Relaxed structures: CsB2TaO6

In CsB2TaO6, one Ta atom in 4 was replaced by Nb, Hf or Re. All runs used one cell of 40 atoms, in which the atoms and the lattice relaxed.

CsB2TaO6 (Pmn21), relaxed in r2SCAN:
{"group": "Pmn2_1", "cell": {"a": 7.607, "b": 3.909, "c": 9.835}, "sites": [["B", "4b", 0.1626, 0.9943, 0.3242], ["Cs", "2a", 0, 0.4842, 0.9982], ["O", "2a", 0, 0.5372, 0.6158], ["O", "2a", 0, 0.9819, 0.2582], ["O", "4b", 0.1755, 0.0326, 0.4606], ["O", "4b", 0.1915, 0.0358, 0.7466], ["Ta", "2a", 0, 0.0578, 0.6132]]}

Nb substituting for Ta in CsB2TaO6 (Pmn21), 1 in 4, relaxed in r2SCAN:
40
Lattice="0 -7.8563 0.009 7.6003 -3.9281 0.0045 0 -3.9394 9.8282" pbc="T T T"
Cs 7.598 -11.708 0.024
Cs 0.003 -3.852 0.015
O 5.136 -9.665 0.405
O 2.465 -5.74 0.393
O 5.135 -5.74 0.393
O 2.464 -1.809 0.396
B 2.564 -9.853 1.74
B 5.036 -9.853 1.74
B 2.563 -5.923 1.731
B 5.037 -5.923 1.731
O 3.8 -9.916 2.39
O 3.8 -5.988 2.379
O 6.146 -9.997 2.502
O 1.453 -6.06 2.492
O 6.147 -6.06 2.492
O 1.454 -2.14 2.493
O 0.005 -8.031 3.787
O 7.595 -8.031 3.787
Ta 0 -6.167 3.807
Ta 0 -2.239 3.803
Cs 3.8 -7.934 4.935
Cs 3.8 -4.009 4.927
O 1.339 -9.977 5.31
O 6.261 -9.977 5.31
O 1.333 -6.044 5.306
O 6.267 -6.044 5.306
B 1.241 -9.809 6.649
B 6.359 -9.809 6.649
B 1.233 -5.87 6.644
B 6.368 -13.727 6.653
O 0.005 -9.749 7.298
O 7.595 -9.749 7.298
O 2.351 -9.682 7.412
O 5.249 -9.682 7.412
O 2.341 -5.727 7.406
O 5.259 -5.727 7.406
O 3.8 -11.629 8.714
Ta 3.8 -9.531 8.725
O 3.8 -7.693 8.694
Nb 3.8 -5.6 8.72

Nb substituting for Ta in CsB2TaO6 (Pmn21), 1 in 4, relaxed in PBEsol:
40
Lattice="0 -7.8348 0.01 7.6015 -3.9174 0.005 0 -3.9299 9.8313" pbc="T T T"
Cs 7.6 -11.682 0.047
Cs 0.001 -3.848 0.037
O 5.137 -9.644 0.399
O 2.464 -5.729 0.388
O 5.138 -5.729 0.388
O 2.465 -1.809 0.389
B 2.566 -9.822 1.739
B 5.036 -9.822 1.739
B 2.564 -5.904 1.731
B 5.037 -5.904 1.731
O 3.801 -9.878 2.399
O 3.801 -5.96 2.389
O 6.151 -9.965 2.5
O 1.45 -6.042 2.491
O 6.152 -6.042 2.491
O 1.451 -2.13 2.49
Ta 7.601 -10.048 3.809
O 0.003 -8.008 3.784
O 7.599 -8.008 3.784
Ta 0.001 -2.213 3.799
Cs 3.801 -7.904 4.96
Cs 3.801 -3.993 4.951
O 1.341 -9.944 5.307
O 6.261 -9.944 5.307
O 1.335 -6.024 5.303
O 6.266 -6.024 5.303
B 1.233 -5.86 6.646
B 6.368 -13.695 6.656
B 1.239 -9.787 6.651
B 6.362 -9.787 6.651
O 0.004 -9.736 7.31
O 7.598 -9.736 7.31
O 2.355 -9.66 7.414
O 5.247 -9.66 7.414
O 2.347 -5.719 7.407
O 5.254 -5.719 7.407
O 3.801 -11.601 8.711
Ta 3.801 -9.523 8.725
O 3.801 -7.673 8.692
Nb 3.801 -5.604 8.717

Hf substituting for Ta in CsB2TaO6 (Pmn21), 1 in 4, spin-polarized, relaxed in r2SCAN:
40
Lattice="0 -8.0276 -0.0989 7.5779 -4.0138 -0.0494 0 -3.8913 9.7985" pbc="T T T"
O 5.167 -9.959 0.297
O 2.461 -5.799 0.312
O 5.117 -5.799 0.312
O 2.411 -1.932 0.396
B 5.033 -10.072 1.63
B 2.547 -5.977 1.659
B 5.031 -5.977 1.659
B 2.545 -2.045 1.729
O 3.789 -10.075 2.274
O 3.789 -6.046 2.298
O 6.125 -10.202 2.427
O 1.439 -6.109 2.417
O 6.139 -6.109 2.417
O 1.453 -2.174 2.525
O 0.056 -8.171 3.72
O 7.521 -8.171 3.72
Ta 0.003 -6.337 3.756
Ta 7.575 -6.337 3.756
Cs 3.789 -8.082 4.775
Cs 3.789 -4.078 4.819
O 1.354 -10.221 5.199
O 6.224 -10.221 5.199
O 1.318 -6.126 5.245
O 6.26 -6.126 5.245
B 6.36 -13.829 6.462
B 1.251 -9.982 6.524
B 6.327 -9.982 6.524
B 1.218 -5.802 6.561
O 5.275 -13.531 7.195
O 0.029 -9.794 7.158
O 7.549 -9.794 7.158
O 2.367 -9.892 7.302
O 5.211 -9.892 7.302
O 2.303 -5.503 7.293
O 3.789 -7.777 8.421
Ta 3.789 -9.611 8.603
Hf 3.789 -5.766 8.643
O 3.789 -11.689 8.775
Cs 0.089 -11.846 9.699
Cs 7.489 -11.846 9.699

Hf substituting for Ta in CsB2TaO6 (Pmn21), 1 in 4, spin-polarized, relaxed in PBEsol:
40
Lattice="0 -7.9362 0.0066 7.6159 -3.9681 0.0033 0 -3.9766 9.8666" pbc="T T T"
O 2.465 -5.794 0.395
O 5.151 -5.794 0.395
O 2.417 -1.783 0.447
O 5.199 -9.719 0.454
B 2.567 -6.004 1.735
B 5.049 -6.004 1.735
B 2.566 -9.92 1.777
B 5.05 -9.92 1.777
O 3.808 -9.957 2.431
O 3.808 -6.077 2.386
O 1.449 -6.159 2.496
O 6.167 -6.159 2.496
O 6.15 -10.133 2.559
O 1.466 -2.197 2.552
Ta 7.613 -10.249 3.821
O 0.016 -8.153 3.802
O 7.6 -8.153 3.802
Ta 0.003 -2.313 3.814
Cs 3.808 -8.007 4.988
Cs 3.808 -4.063 4.994
O 1.353 -10.123 5.319
O 6.263 -10.123 5.319
O 1.312 -6.114 5.306
O 6.304 -6.114 5.306
B 1.219 -5.88 6.647
B 6.397 -13.817 6.654
B 1.252 -9.912 6.658
B 6.364 -9.912 6.658
O 0.021 -9.806 7.308
O 7.595 -9.806 7.308
O 5.289 -13.625 7.387
O 2.367 -9.778 7.424
O 5.249 -9.778 7.424
O 2.327 -5.689 7.38
O 3.808 -11.656 8.747
O 3.808 -7.801 8.7
Ta 3.808 -9.669 8.755
Hf 3.808 -5.76 8.768
Cs 7.607 -15.786 9.859
Cs 0.009 -7.85 9.853

Re substituting for Ta in CsB2TaO6 (Pmn21), 1 in 4, spin-polarized, relaxed in r2SCAN:
40
Lattice="0 -7.7309 -0.0143 7.594 -3.8655 -0.0071 0 -3.8476 9.8378" pbc="T T T"
Cs 7.591 -11.562 0.007
Cs 0.003 -3.831 0.022
O 5.171 -9.596 0.328
O 2.423 -1.865 0.342
O 2.466 -5.733 0.382
O 5.128 -5.733 0.382
B 2.557 -9.651 1.681
B 5.037 -9.651 1.681
B 2.563 -5.826 1.729
B 5.031 -5.826 1.729
O 3.797 -9.675 2.315
O 3.797 -5.844 2.381
O 6.138 -9.687 2.46
O 1.452 -5.917 2.486
O 6.142 -5.917 2.486
O 1.456 -1.956 2.475
O 7.533 -11.672 3.747
Ta 7.591 -9.766 3.795
O 0.061 -3.941 3.761
Ta 0.003 -2.036 3.809
Cs 3.797 -7.75 4.941
Cs 3.797 -3.903 4.96
O 1.328 -9.698 5.306
O 6.266 -9.698 5.306
O 1.326 -5.9 5.292
O 6.268 -5.9 5.292
B 6.324 -13.511 6.63
B 1.27 -5.78 6.644
B 1.211 -9.624 6.652
B 6.383 -9.624 6.652
O 7.564 -13.464 7.29
O 0.03 -5.733 7.304
O 2.326 -9.567 7.426
O 5.268 -9.567 7.426
O 2.411 -5.697 7.351
O 5.183 -5.697 7.351
O 3.797 -11.54 8.729
Ta 3.797 -9.555 8.721
O 3.797 -7.599 8.731
Re 3.797 -5.694 8.757

Re substituting for Ta in CsB2TaO6 (Pmn21), 1 in 4, spin-polarized, relaxed in PBEsol:
40
Lattice="0 -7.7243 -0.0159 7.5905 -3.8622 -0.008 0 -3.8422 9.8306" pbc="T T T"
Cs 7.589 -11.549 0.031
Cs 0.002 -3.824 0.047
O 5.171 -9.58 0.314
O 2.42 -1.856 0.33
O 2.462 -5.718 0.376
O 5.129 -5.718 0.376
B 2.555 -9.644 1.671
B 5.035 -9.644 1.671
B 2.562 -5.821 1.726
B 5.029 -5.821 1.726
O 3.795 -9.669 2.313
O 6.142 -9.688 2.449
O 3.795 -5.838 2.388
O 1.446 -5.923 2.481
O 6.144 -5.923 2.481
O 1.449 -1.964 2.465
O 7.528 -11.673 3.738
Ta 7.586 -9.762 3.786
O 0.062 -3.949 3.753
Ta 0.005 -2.038 3.802
Cs 3.795 -7.744 4.954
Cs 3.795 -3.905 4.982
O 1.329 -9.697 5.297
O 6.261 -9.697 5.297
O 1.329 -5.905 5.283
O 6.262 -5.905 5.283
B 6.319 -13.497 6.622
B 1.208 -9.613 6.646
B 6.382 -9.613 6.646
B 1.272 -5.773 6.638
O 7.558 -13.448 7.291
O 0.033 -5.723 7.307
O 2.421 -5.679 7.339
O 5.17 -5.679 7.339
O 2.328 -9.547 7.418
O 5.263 -9.547 7.418
O 3.795 -11.522 8.719
Ta 3.795 -9.541 8.71
O 3.795 -7.577 8.719
Re 3.795 -5.682 8.743
